Relaxed structures: LaInO

In LaInO, a fraction x of the La atoms was replaced by Nd. Every composition used one cell of 12 atoms with 4 of these sites, and the atoms and the lattice relaxed.

LaInO (P4/nmm), relaxed in PBEsol (VASP):
{"group": "P4/nmm", "origin": 2, "cell": {"a": 4.036, "c": 8.473}, "sites": [["In", "2c", 0.25, 0.25, 0.4208], ["La", "2c", 0.25, 0.25, 0.8587], ["O", "2a", 0.25, 0.75, 0]]}

LaInO (P4/nmm), relaxed in PBEsol+U (our DFT code):
{"group": "P4/nmm", "origin": 2, "cell": {"a": 4.036, "c": 8.485}, "sites": [["In", "2c", 0.25, 0.25, 0.4205], ["La", "2c", 0.25, 0.25, 0.8588], ["O", "2a", 0.25, 0.75, 0]]}

LaNdIn2O2 (Imma), spin-polarized, relaxed in r2SCAN (our DFT code):
{"group": "Imma", "cell": {"a": 5.738, "b": 5.747, "c": 16.93}, "sites": [["In", "4e", 0, 0.25, 0.0345], ["In", "4e", 0, 0.25, 0.5408], ["La", "4e", 0, 0.25, 0.3215], ["Nd", "4e", 0, 0.25, 0.8168], ["O", "8g", 0.25, 0.0011, 0.75]]}

NdInO (P4/nmm), spin-polarized, relaxed in PBEsol (VASP):
{"group": "P4/nmm", "origin": 2, "cell": {"a": 3.984, "c": 8.162}, "sites": [["In", "2c", 0.25, 0.25, 0.4197], ["Nd", "2c", 0.25, 0.25, 0.8636], ["O", "2a", 0.25, 0.75, 0]]}

NdInO (P4/nmm), spin-polarized, relaxed in r2SCAN (our DFT code):
{"group": "P4/nmm", "origin": 2, "cell": {"a": 4.057, "c": 8.367}, "sites": [["In", "2c", 0.25, 0.25, 0.4252], ["Nd", "2c", 0.25, 0.25, 0.8664], ["O", "2a", 0.25, 0.75, 0]]}
